Relaxed structures: Ta2Ru3IrCo2

In Ta2Ru3IrCo2, every Ta atom was replaced by Ti, Nb, Mo or W. Each began in the structure of Ta2Ru3IrCo2, and the atoms and the lattice relaxed within its symmetry.

Ta2Ru3IrCo2 (Pmm2), relaxed in PBEsol (VASP):
{"group": "Pmm2", "cell": {"a": 3.775, "b": 3.825, "c": 7.493}, "sites": [["Co", "1c", 0.5, 0, 0.7559], ["Co", "1d", 0.5, 0.5, 0.9953], ["Ir", "1b", 0, 0.5, 0.2433], ["Ru", "1b", 0, 0.5, 0.755], ["Ru", "1c", 0.5, 0, 0.2442], ["Ru", "1d", 0.5, 0.5, 0.5077], ["Ta", "1a", 0, 0, 0.5065], ["Ta", "1a", 0, 0, 0.9921]]}

Ti2Ru3IrCo2 (Pmm2), spin-polarized, relaxed in PBEsol (VASP):
{"group": "Pmm2", "cell": {"a": 3.75, "b": 3.76, "c": 7.343}, "sites": [["Co", "1c", 0.5, 0, 0.7572], ["Co", "1d", 0.5, 0.5, 0.9941], ["Ir", "1b", 0, 0.5, 0.2419], ["Ru", "1b", 0, 0.5, 0.7571], ["Ru", "1c", 0.5, 0, 0.2419], ["Ru", "1d", 0.5, 0.5, 0.5101], ["Ti", "1a", 0, 0, 0.5062], ["Ti", "1a", 0, 0, 0.9915]]}

Nb2Ru3IrCo2 (Pmm2), relaxed in PBEsol (VASP):
{"group": "Pmm2", "cell": {"a": 3.772, "b": 3.819, "c": 7.485}, "sites": [["Co", "1c", 0.5, 0, 0.7558], ["Co", "1d", 0.5, 0.5, 0.9956], ["Ir", "1b", 0, 0.5, 0.2433], ["Nb", "1a", 0, 0, 0.5067], ["Nb", "1a", 0, 0, 0.9918], ["Ru", "1b", 0, 0.5, 0.755], ["Ru", "1c", 0.5, 0, 0.2441], ["Ru", "1d", 0.5, 0.5, 0.5077]]}

Mo2Ru3IrCo2 (Pmm2), relaxed in PBEsol (VASP):
{"group": "Pmm2", "cell": {"a": 3.738, "b": 3.755, "c": 7.432}, "sites": [["Co", "1c", 0.5, 0, 0.7556], ["Co", "1d", 0.5, 0.5, 0.9967], ["Ir", "1b", 0, 0.5, 0.2431], ["Mo", "1a", 0, 0, 0.5084], ["Mo", "1a", 0, 0, 0.9914], ["Ru", "1b", 0, 0.5, 0.7562], ["Ru", "1c", 0.5, 0, 0.2422], ["Ru", "1d", 0.5, 0.5, 0.5064]]}

W2Ru3IrCo2 (Pmm2), relaxed in PBEsol (VASP):
{"group": "Pmm2", "cell": {"a": 3.744, "b": 3.768, "c": 7.451}, "sites": [["Co", "1c", 0.5, 0, 0.7559], ["Co", "1d", 0.5, 0.5, 0.9964], ["Ir", "1b", 0, 0.5, 0.2431], ["Ru", "1b", 0, 0.5, 0.756], ["Ru", "1c", 0.5, 0, 0.2426], ["Ru", "1d", 0.5, 0.5, 0.5061], ["W", "1a", 0, 0, 0.5082], ["W", "1a", 0, 0, 0.9917]]}

Mo2Ru3IrCo2 (Pmm2), held on the lattice of Ta2Ru3IrCo2, relaxed in r2SCAN (VASP):
{"group": "Pmm2", "cell": {"a": 3.8, "b": 3.846, "c": 7.522}, "sites": [["Co", "1c", 0.5, 0, 0.7557], ["Co", "1d", 0.5, 0.5, 0.9974], ["Ir", "1b", 0, 0.5, 0.2423], ["Mo", "1a", 0, 0, 0.5086], ["Mo", "1a", 0, 0, 0.9926], ["Ru", "1b", 0, 0.5, 0.7558], ["Ru", "1c", 0.5, 0, 0.2411], ["Ru", "1d", 0.5, 0.5, 0.5065]]}

Mo2Ru3IrCo2 (Pmm2), held on the lattice of Ta2Ru3IrCo2, relaxed in PBEsol (VASP):
{"group": "Pmm2", "cell": {"a": 3.775, "b": 3.825, "c": 7.493}, "sites": [["Co", "1c", 0.5, 0, 0.7549], ["Co", "1d", 0.5, 0.5, 0.9974], ["Ir", "1b", 0, 0.5, 0.243], ["Mo", "1a", 0, 0, 0.5083], ["Mo", "1a", 0, 0, 0.9921], ["Ru", "1b", 0, 0.5, 0.7557], ["Ru", "1c", 0.5, 0, 0.2423], ["Ru", "1d", 0.5, 0.5, 0.5063]]}
